Computed properties of Si5C2Ge3 (Imm2)

The starting structure is that of SiGe (F-43m), with 2/5 of the Ge replaced by C in one ordered arrangement.

Method
Structure relaxed by PBEsol in the program GPAW.

Computing times, on virtual CPUs of a shared server
Method | k-points | One run
PBEsol (GPAW) | 9×9×9 | 7.1 min on 6 CPUs
One run is the wall time to compute the 10-atom cell from scratch, at fixed geometry with those k-points, plus any analysis of its bands, orbitals and charges, which differs between methods.

The density of states is a broadened average over interpolated bands, and can be 20% or more from the value at the Fermi level itself. The formation energy's elemental references include diamond-cubic C.

Properties
Property | PBEsol
Formation energy (eV/atom) | 0.209
Volume per atom (Å³) | 16.02
Density of states at E_F (states/eV per atom) | 0.11

It has no band gap in PBEsol, and the states at the Fermi level are mainly Si p and Ge p. The machine-learned potential MACE-MPA-0 has no result, as it relaxes the parent to another structure.

Stability
In PBEsol it is unstable against its elements.

Structure
Orthorhombic, Imm2 (No. 44), with a = 3.495 Å, b = 18.549 Å, c = 4.943 Å
C 4d (0, 0.2873, 0.761)
Si 2a (0, 0, 0.948), 4d (0, 0.3786, 0.949), 4d (0, 0.2168, 0.051)
Ge 2b (1/2, 0, 0.260), 4d (0, 0.1154, 0.760)